Relaxed structures: MnNb2S6

Sheets with different numbers of layers were taken from layered MnNb2S6, stacked as in the bulk. Each sheet stands free in vacuum, and its atoms and in-plane lattice relaxed.

MnNb2S6 (C2/m), spin-polarized, not the ground state, relaxed in rVV10:
{"group": "C2/m", "cell": {"a": 12.066, "b": 3.318, "c": 10.025, "beta": 117.36}, "sites": [["Mn", "2a", 0, 0, 0], ["Nb", "4i", 0.1804, 0.5, 0.2891], ["S", "4i", 0.0051, 0, 0.2316], ["S", "4i", 0.1598, 0.5, 0.5401], ["S", "4i", 0.2133, 0, 0.1215]]}

A sheet of MnNb2S6 (C2/m), 1 layer, spin-polarized, not the ground state, relaxed in r2SCAN+rVV10:
9
Lattice="9.0882 -0.0035 0 -0.5965 3.2417 0 0 0 16.6359" pbc="T T F"
S 1.357 0.25 6.507
S 4.253 0.783 7.031
S 6.647 2.899 7.026
Nb 2.32 2.103 7.88
Mn 0 0 8.318
Nb 6.171 1.136 8.756
S 1.844 0.339 9.61
S 4.239 2.456 9.605
S 7.135 2.989 10.129

A sheet of MnNb2S6 (C2/m), 1 layer, spin-polarized, not the ground state, relaxed in rVV10:
9
Lattice="9.1418 -0.0042 0 -0.6003 3.2623 0 0 0 16.6359" pbc="T T F"
S 1.349 0.248 6.485
S 4.273 0.786 7.013
S 6.7 2.919 7
Nb 2.315 2.112 7.883
Mn 0 0 8.318
Nb 6.227 1.146 8.753
S 1.842 0.339 9.635
S 4.269 2.472 9.623
S 7.192 3.01 10.151

A sheet of MnNb2S6 (C2/m), 2 layers, spin-polarized, not the ground state, relaxed in r2SCAN+rVV10:
18
Lattice="9.0991 -0.0014 0 -0.5965 3.2415 0 0 0 22.5944" pbc="T T F"
S 1.359 0.25 6.506
S 4.255 0.783 7.026
S 6.658 2.901 7.018
Nb 2.324 2.103 7.879
Mn 0 0 8.315
Nb 6.174 1.136 8.745
S 1.847 0.34 9.608
S 4.243 2.456 9.605
S 7.134 2.988 10.115
S 0.14 1.701 12.48
S 6.024 1.108 12.986
S 3.031 2.233 12.989
Nb 1.697 0.312 13.849
Mn 7.871 1.448 14.28
Nb 4.951 2.587 14.716
S 3.616 0.665 15.568
S 0.617 1.789 15.577
S 6.512 1.198 16.089

A sheet of MnNb2S6 (C2/m), 2 layers, spin-polarized, not the ground state, relaxed in rVV10:
18
Lattice="9.1542 -0.0019 0 -0.6003 3.2622 0 0 0 22.5944" pbc="T T F"
S 1.357 0.25 6.477
S 4.282 0.788 7.002
S 6.718 2.922 6.985
Nb 2.325 2.114 7.874
Mn 0.006 0.001 8.307
Nb 6.235 1.147 8.735
S 1.85 0.34 9.624
S 4.279 2.474 9.621
S 7.198 3.011 10.127
S 0.12 1.708 12.467
S 6.068 1.117 12.97
S 3.039 2.246 12.973
Nb 1.684 0.31 13.86
Mn 7.912 1.456 14.287
Nb 4.993 2.605 14.72
S 3.636 0.669 15.592
S 0.6 1.797 15.609
S 6.561 1.207 16.118
